Relaxed structures: FeRh2Se4

In FeRh2Se4, one Fe atom in 4 was replaced by Cr or Cu. All runs used one cell of 28 atoms, in which the atoms and the lattice relaxed.

Cr substituting for Fe in FeRh2Se4 (P-1), 1 in 4, spin-polarized, relaxed in PBEsol:
{"group": "P-1", "cell": {"a": 7.336, "b": 8.126, "c": 8.255, "alpha": 101.56, "beta": 91.44, "gamma": 90.82}, "sites": [["Cr", "1a", 0, 0, 0], ["Fe", "1h", 0.5, 0.5, 0.5], ["Fe", "2i", 0.2517, 0.7484, 0.2512], ["Rh", "2i", 0.0147, 0.7416, 0.7331], ["Rh", "2i", 0.2378, 0.0117, 0.5184], ["Rh", "2i", 0.2631, 0.4902, 0.9808], ["Rh", "2i", 0.4868, 0.759, 0.7676], ["Se", "2i", 0.0063, 0.7832, 0.4489], ["Se", "2i", 0.0089, 0.705, 0.0397], ["Se", "2i", 0.2466, 0.0408, 0.2178], ["Se", "2i", 0.2505, 0.9688, 0.801], ["Se", "2i", 0.2542, 0.5327, 0.6964], ["Se", "2i", 0.2586, 0.4565, 0.2858], ["Se", "2i", 0.4912, 0.7897, 0.4624], ["Se", "2i", 0.496, 0.716, 0.0527]]}

Cr substituting for Fe in FeRh2Se4 (P-1), 1 in 4, spin-polarized, relaxed in r2SCAN (doubtful):
{"group": "P-1", "cell": {"a": 7.469, "b": 8.496, "c": 8.521, "alpha": 81.89, "beta": 89.65, "gamma": 89.51}, "sites": [["Cr", "1a", 0, 0, 0], ["Fe", "1h", 0.5, 0.5, 0.5], ["Fe", "2i", 0.2494, 0.7507, 0.7503], ["Rh", "2i", 0.0095, 0.7435, 0.2618], ["Rh", "2i", 0.2416, 0.0033, 0.4934], ["Rh", "2i", 0.2585, 0.4957, 0.0095], ["Rh", "2i", 0.4947, 0.752, 0.2415], ["Se", "2i", 0.0006, 0.7022, 0.9665], ["Se", "2i", 0.0046, 0.7994, 0.5374], ["Se", "2i", 0.2469, 0.948, 0.2174], ["Se", "2i", 0.2483, 0.0501, 0.7856], ["Se", "2i", 0.2493, 0.4522, 0.7177], ["Se", "2i", 0.2564, 0.5487, 0.287], ["Se", "2i", 0.4947, 0.699, 0.9647], ["Se", "2i", 0.5, 0.2002, 0.4669]]}

Cu substituting for Fe in FeRh2Se4 (P-1), 1 in 4, spin-polarized, relaxed in PBEsol:
{"group": "P-1", "cell": {"a": 7.342, "b": 8.142, "c": 8.265, "alpha": 101.91, "beta": 90.77, "gamma": 90.86}, "sites": [["Cu", "1a", 0, 0, 0], ["Fe", "1h", 0.5, 0.5, 0.5], ["Fe", "2i", 0.2481, 0.7515, 0.2486], ["Rh", "2i", 0.0137, 0.7434, 0.7364], ["Rh", "2i", 0.2431, 0.0121, 0.521], ["Rh", "2i", 0.2616, 0.4883, 0.9805], ["Rh", "2i", 0.4844, 0.7569, 0.7642], ["Se", "2i", 0.0062, 0.7867, 0.4514], ["Se", "2i", 0.0115, 0.7006, 0.0373], ["Se", "2i", 0.2493, 0.0448, 0.2257], ["Se", "2i", 0.2506, 0.5307, 0.6964], ["Se", "2i", 0.2524, 0.9673, 0.8008], ["Se", "2i", 0.2567, 0.4584, 0.2865], ["Se", "2i", 0.4897, 0.7888, 0.4596], ["Se", "2i", 0.4937, 0.7162, 0.0505]]}

Cu substituting for Fe in FeRh2Se4 (P-1), 1 in 4, spin-polarized, relaxed in r2SCAN (doubtful):
{"group": "P-1", "cell": {"a": 7.491, "b": 8.475, "c": 8.476, "alpha": 99.53, "beta": 90.28, "gamma": 90.38}, "sites": [["Cu", "1a", 0, 0, 0], ["Fe", "1h", 0.5, 0.5, 0.5], ["Fe", "2i", 0.2471, 0.7513, 0.2482], ["Rh", "2i", 0.0075, 0.2565, 0.2508], ["Rh", "2i", 0.2451, 0.4929, 0.9968], ["Rh", "2i", 0.2555, 0.0068, 0.5036], ["Rh", "2i", 0.4917, 0.2422, 0.2472], ["Se", "2i", 0.0002, 0.9657, 0.2999], ["Se", "2i", 0.0034, 0.5352, 0.2003], ["Se", "2i", 0.2477, 0.2142, 0.0485], ["Se", "2i", 0.2486, 0.7156, 0.5492], ["Se", "2i", 0.2509, 0.2851, 0.4508], ["Se", "2i", 0.2513, 0.7838, 0.9505], ["Se", "2i", 0.4958, 0.9635, 0.2983], ["Se", "2i", 0.4996, 0.4662, 0.7982]]}
